In7P3As3Sb (Imm2)

The starting structure is that of InAs (F-43m), with 3/7 of the As replaced by P and 1/7 of the As replaced by Sb in one ordered arrangement.

How was it computed?
We optimised the atoms and lattice with plane-wave r2SCAN in VASP, keeping the symmetry. We then ran G0W0@r2SCAN (VASP) on the result.

Computing times, on virtual CPUs of a shared Intel Xeon server
Method | k-points | One run
r2SCAN (VASP) | 6×6×6 | 5 min on 8 CPUs
HSE06 (VASP) | 3×3×3 | 13 min on 16 CPUs
G0W0@r2SCAN (VASP) | 3×3×3 | 36 min on 16 CPUs
evGW@r2SCAN (VASP) | 2×2×2 | 29 min on 16 CPUs
One run is the wall time to compute the 14-atom cell from scratch, at fixed geometry with those k-points, plus any analysis of its bands, orbitals and charges, which differs between methods.

The G0W0@r2SCAN gap is rough, as its basis and k-mesh aren't fully converged. Spin-orbit coupling is left out of the properties listed below, though the crystal holds Sb. The formation energy's elemental references include orthorhombic P.

Where are the atoms?
The crystal is orthorhombic (Imm2). Its primitive cell in fractional coordinates:
a, b, c = 4.307, 4.306, 21.476 Å; α, β, γ = 95.75°, 84.25°, 90°
P 0.5669 0.4331 0.8662
P 0.2887 0.7113 0.4225
P 0.4278 0.5722 0.1444
As 0.9973 0.0027 0.0054
As 0.7191 0.2809 0.5618
As 0.8583 0.1417 0.2835
In 0.5332 0.9668 0.9336
In 0.1007 0.3993 0.7987
In 0.6831 0.8169 0.6339
In 0.2551 0.2449 0.4898
In 0.8224 0.6776 0.3552
In 0.3941 0.1059 0.2117
In 0.9614 0.5386 0.0771
Sb 0.1419 0.8581 0.7162

What does the calculation predict?
Band gap (eV): r2SCAN gives 0.19, G0W0@r2SCAN gives 0.50
Formation energy (eV/atom): r2SCAN gives −0.340
Volume per atom (Å³): r2SCAN gives 28.16

The r2SCAN gap is so narrow that the bands may be crossed or inverted. evGW@r2SCAN tends to overestimate gaps. The self-consistent evGW@r2SCAN in the program VASP gives a band gap of 0.61 eV. PBEsol in the program VASP disagrees on the formation energy, giving −0.160 eV/atom. The machine-learned potential MACE-MPA-0 disagrees on the formation energy, giving −0.211 eV/atom.

What is known of its stability?
At 0 K, PBEsol in the program VASP finds no imaginary vibration at the zone centre.